Orthorhombic TiRh2B4 from first principles

This crystal was modelled from TiCo2B4 (Immm) by replacing Co by Ir, then replacing Ir by Rh.

How was it computed?
We optimised the atoms and lattice with plane-wave PBEsol in GPAW, keeping the symmetry.

Computing times, on virtual CPUs of a shared Intel Xeon server
Method | k-points | One run
PBEsol (GPAW) | 11×11×11 | 2.9 min on 8 CPUs
r2SCAN (VASP) | 11×11×11 | not given
RPA@r2SCAN (VASP) | n/a | not given
One run is the wall time to compute the 7-atom cell from scratch, at fixed geometry with those k-points, plus any analysis of its bands, orbitals and charges, which differs between methods. The RPA's time for a cell covers about twenty starts of its program, on the primitive cell and several k-meshes, which count as one run.

The density of states is a broadened average over interpolated bands, and can be 20% or more from the value at the Fermi level itself.

Where are the atoms?
data_TiRh2B4
_symmetry_space_group_name_H-M 'Immm'
_symmetry_Int_Tables_number 71
_cell_length_a 3.077
_cell_length_b 3.253
_cell_length_c 12.796
_cell_angle_alpha 90
_cell_angle_beta 90
_cell_angle_gamma 90
loop_
_atom_site_label
_atom_site_fract_x
_atom_site_fract_y
_atom_site_fract_z
B1 0 0 0.4315
B2 0 0.5 0.144
Ti1 0 0 0
Rh1 0.5 0 0.1826

What does the calculation predict?
Property | PBEsol
Formation energy (eV/atom) | −0.655
Volume per atom (Å³) | 9.15
Density of states at E_F (states/eV per atom) | 0.35

It has no band gap in PBEsol, and the states at the Fermi level are mainly Rh d and Ti d. With 15×15×15 k-points in place of 11×11×11, PBEsol gives a density of states at E_F of 0.38 states/eV per atom. The machine-learned potential MACE-MPA-0 has no result, as it relaxes the crystal to another structure.

What is known of its stability?
The RPA's numerical error is about 5 meV per atom in a crystal with a clear gap and 15 in one without, or at times three times that, so it doesn't resolve smaller differences. In RPA@r2SCAN (VASP), at the PBEsol geometry and so with some strain energy, this crystal's formation energy from the elements is −0.590 eV/atom.